Relaxed structures: YCu4Zn2

Films of YCu4Zn2 with (100) faces were cut to different thicknesses. Each has the bulk's composition, and bare surfaces. Indices refer to the conventional cell of the ordered crystal (I4/mmm). The in-plane lattice was held at the bulk's, and all atoms relaxed.

The (100) surface of YCu4Zn2 (I4/mmm), 6.4 Å film, relaxed in r2SCAN:
14
Lattice="6.3942 0 0 0 4.943 0 0 0 18.5993" pbc="T T F"
Cu 1.964 0 6.615
Cu 4.43 0 6.615
Y 3.197 2.472 7.573
Zn 0 1.243 7.763
Zn 0 3.7 7.763
Cu 1.93 0 8.985
Cu 4.464 0 8.985
Cu 1.267 2.472 9.615
Cu 5.127 2.472 9.615
Zn 3.197 1.228 10.836
Zn 3.197 3.715 10.836
Y 0 0 11.026
Cu 1.233 2.472 11.984
Cu 5.161 2.472 11.984

The (100) surface of YCu4Zn2 (I4/mmm), 6.4 Å film, relaxed in PBEsol:
14
Lattice="6.3596 0 0 0 4.9032 0 0 0 18.5993" pbc="T T F"
Cu 1.955 0 6.623
Cu 4.404 0 6.623
Y 3.18 2.452 7.594
Zn 0 1.232 7.759
Zn 0 3.671 7.759
Cu 1.922 0 8.988
Cu 4.437 0 8.988
Cu 1.258 2.452 9.611
Cu 5.102 2.452 9.611
Zn 3.18 1.219 10.84
Zn 3.18 3.684 10.84
Y 0 0 11.005
Cu 1.225 2.452 11.976
Cu 5.135 2.452 11.976

The (100) surface of YCu4Zn2 (I4/mmm), 9.5 Å film, relaxed in r2SCAN:
21
Lattice="6.3942 0 0 0 4.943 0 0 0 21.779" pbc="T T F"
Cu 1.963 0 6.583
Cu 4.431 0 6.583
Y 3.197 2.472 7.621
Zn 0 1.24 7.762
Zn 0 3.703 7.762
Cu 1.97 0 8.952
Cu 4.425 0 8.952
Cu 1.248 2.472 9.667
Cu 5.147 2.472 9.667
Y 0 0 10.89
Zn 3.197 1.233 10.89
Zn 3.197 3.71 10.89
Cu 1.248 2.472 12.112
Cu 5.147 2.472 12.112
Cu 1.97 0 12.827
Cu 4.425 0 12.827
Zn 0 1.24 14.017
Zn 0 3.703 14.017
Y 3.197 2.472 14.158
Cu 1.963 0 15.196
Cu 4.431 0 15.196

The (100) surface of YCu4Zn2 (I4/mmm), 9.5 Å film, relaxed in PBEsol:
21
Lattice="6.3596 0 0 0 4.9032 0 0 0 21.779" pbc="T T F"
Cu 1.953 0 6.6
Cu 4.406 0 6.6
Y 3.18 2.452 7.648
Zn 0 1.23 7.768
Zn 0 3.673 7.768
Cu 1.956 0 8.965
Cu 4.403 0 8.965
Cu 1.24 2.452 9.671
Cu 5.119 2.452 9.671
Y 0 0 10.89
Zn 3.18 1.225 10.89
Zn 3.18 3.679 10.89
Cu 1.24 2.452 12.108
Cu 5.119 2.452 12.108
Cu 1.956 0 12.814
Cu 4.403 0 12.814
Zn 0 1.23 14.011
Zn 0 3.673 14.011
Y 3.18 2.452 14.131
Cu 1.953 0 15.179
Cu 4.406 0 15.179

The (100) surface of YCu4Zn2 (I4/mmm), 12.7 Å film, relaxed in r2SCAN:
28
Lattice="6.3942 0 0 0 4.943 0 0 0 24.9588" pbc="T T F"
Cu 1.961 0 6.588
Cu 4.433 0 6.588
Y 3.197 2.472 7.625
Zn 0 1.238 7.761
Zn 0 3.705 7.761
Cu 1.967 0 8.958
Cu 4.427 0 8.958
Cu 1.24 2.472 9.657
Cu 5.155 2.472 9.657
Y 0 0 10.938
Zn 3.197 1.237 10.894
Zn 3.197 3.706 10.894
Cu 1.211 2.472 12.084
Cu 5.183 2.472 12.084
Cu 1.986 0 12.874
Cu 4.408 0 12.874
Y 3.197 2.472 14.021
Zn 0 1.234 14.064
Zn 0 3.709 14.064
Cu 1.958 0 15.302
Cu 4.437 0 15.302
Cu 1.23 2.472 16.001
Cu 5.164 2.472 16.001
Zn 3.197 1.233 17.197
Zn 3.197 3.71 17.197
Y 0 0 17.334
Cu 1.236 2.472 18.371
Cu 5.158 2.472 18.371

The (100) surface of YCu4Zn2 (I4/mmm), 12.7 Å film, relaxed in PBEsol:
28
Lattice="6.3596 0 0 0 4.9032 0 0 0 24.9588" pbc="T T F"
Cu 1.952 0 6.613
Cu 4.408 0 6.613
Y 3.18 2.452 7.658
Zn 0 1.229 7.777
Zn 0 3.674 7.777
Cu 1.954 0 8.978
Cu 4.405 0 8.978
Cu 1.233 2.452 9.67
Cu 5.126 2.452 9.67
Y 0 0 10.942
Zn 3.18 1.228 10.905
Zn 3.18 3.676 10.905
Cu 1.208 2.452 12.09
Cu 5.152 2.452 12.09
Cu 1.972 0 12.869
Cu 4.387 0 12.869
Y 3.18 2.452 14.017
Zn 0 1.224 14.054
Zn 0 3.679 14.054
Cu 1.946 0 15.289
Cu 4.413 0 15.289
Cu 1.225 2.452 15.98
Cu 5.134 2.452 15.98
Zn 3.18 1.223 17.182
Zn 3.18 3.68 17.182
Y 0 0 17.301
Cu 1.228 2.452 18.346
Cu 5.132 2.452 18.346

The (100) surface of YCu4Zn2 (I4/mmm), 15.9 Å film, relaxed in r2SCAN:
35
Lattice="6.3942 0 0 0 4.943 0 0 0 28.1386" pbc="T T F"
Cu 1.957 0 6.569
Cu 4.438 0 6.569
Y 3.197 2.472 7.61
Zn 0 1.239 7.746
Zn 0 3.704 7.746
Cu 1.964 0 8.94
Cu 4.43 0 8.94
Cu 1.242 2.472 9.648
Cu 5.153 2.472 9.648
Y 0 0 10.925
Zn 3.197 1.235 10.885
Zn 3.197 3.708 10.885
Cu 1.217 2.472 12.084
Cu 5.177 2.472 12.084
Cu 1.988 0 12.861
Cu 4.406 0 12.861
Zn 0 1.235 14.069
Y 3.197 2.472 14.069
Zn 0 3.708 14.069
Cu 1.988 0 15.278
Cu 4.406 0 15.278
Cu 1.217 2.472 16.055
Cu 5.177 2.472 16.055
Y 0 0 17.214
Zn 3.197 1.235 17.253
Zn 3.197 3.708 17.253
Cu 1.242 2.472 18.49
Cu 5.153 2.472 18.49
Cu 1.964 0 19.199
Cu 4.43 0 19.199
Zn 0 1.239 20.393
Zn 0 3.704 20.393
Y 3.197 2.472 20.529
Cu 1.957 0 21.57
Cu 4.438 0 21.57

The (100) surface of YCu4Zn2 (I4/mmm), 15.9 Å film, relaxed in PBEsol:
35
Lattice="6.3596 0 0 0 4.9032 0 0 0 28.1386" pbc="T T F"
Cu 1.948 0 6.604
Cu 4.412 0 6.604
Y 3.18 2.452 7.653
Zn 0 1.229 7.771
Zn 0 3.674 7.771
Cu 1.953 0 8.971
Cu 4.407 0 8.971
Cu 1.235 2.452 9.67
Cu 5.125 2.452 9.67
Y 0 0 10.939
Zn 3.18 1.226 10.905
Zn 3.18 3.678 10.905
Cu 1.214 2.452 12.098
Cu 5.146 2.452 12.098
Cu 1.974 0 12.864
Cu 4.386 0 12.864
Zn 0 1.225 14.069
Y 3.18 2.452 14.069
Zn 0 3.678 14.069
Cu 1.974 0 15.275
Cu 4.386 0 15.275
Cu 1.214 2.452 16.04
Cu 5.146 2.452 16.04
Y 0 0 17.199
Zn 3.18 1.226 17.234
Zn 3.18 3.678 17.234
Cu 1.235 2.452 18.468
Cu 5.125 2.452 18.468
Cu 1.953 0 19.167
Cu 4.407 0 19.167
Zn 0 1.229 20.368
Zn 0 3.674 20.368
Y 3.18 2.452 20.486
Cu 1.948 0 21.534
Cu 4.412 0 21.534
